Crystal record: Sc4RhInGa2 (R-3m)

The starting structure is a calculated one from the Alexandria database (agm004801636).

Method
The geometry is from r2SCAN (our DFT code, 500 eV cutoff) under symmetry constraints. Single-point runs followed with the hybrid HSE06 (our DFT code). Values from PBEsol (our DFT code) and the machine-learned potential MACE-MPA-0 follow a separate relaxation.

Computing times, on virtual CPUs of a shared AMD EPYC server
Method | k-points | One run
r2SCAN (our DFT code) | 9×9×9 | 78 s on 1 CPU
r2SCAN (VASP) | 9×9×9 | not given
PBEsol (our DFT code) | 9×9×9 | 49 s on 1 CPU
r2SCAN+rVV10+SOC (our DFT code) | 9×9×9 | 96 s on 2 CPUs
HSE06 (our DFT code) | 9×9×9 | 43 s on 16 CPUs
MACE-MPA-0 | n/a | under 1 s on 1 CPU
One run is the wall time to compute the 8-atom cell from scratch, at fixed geometry with those k-points, plus any analysis of its bands, orbitals and charges, which differs between methods.

HSE06 tends to make a metal's bands too wide and its moments too large, so a GGA is often nearer to measurement. The density of states is a broadened average over interpolated bands, and can be 20% or more from the value at the Fermi level itself.

Properties
Property | Method and value
Formation energy (eV/atom) | r2SCAN gives −0.700, PBEsol gives −0.656, MACE-MPA-0 gives −0.642
Volume per atom (Å³) | r2SCAN gives 19.10, PBEsol gives 18.59, MACE-MPA-0 gives 19.46
Bulk modulus (GPa) | PBEsol gives 93, MACE-MPA-0 gives 74
Density of states at E_F (states/eV per atom) | r2SCAN gives 0.45, HSE06 gives 0.35, PBEsol gives 0.52
Shear modulus (GPa) | PBEsol gives 34, MACE-MPA-0 gives 32
Debye temperature from elasticity (K) | PBEsol gives 301, MACE-MPA-0 gives 294
Highest phonon at Γ (cm⁻¹) | PBEsol gives 252, MACE-MPA-0 gives 209

It has no band gap in r2SCAN. It has none in HSE06 either.

Stability
At 0 K, PBEsol finds no imaginary vibration at the zone centre, though MACE-MPA-0 finds a vibration that is very soft or unstable.

Structure
Trigonal, R-3m (No. 166, hexagonal axes), with a = 4.773 Å, c = 23.226 Å
Sc 6c (0, 0, 0.1170), 6c (0, 0, 0.3699)
Ga 6c (0, 0, 0.2487)
Rh 3a (0, 0, 0)
In 3b (0, 0, 1/2)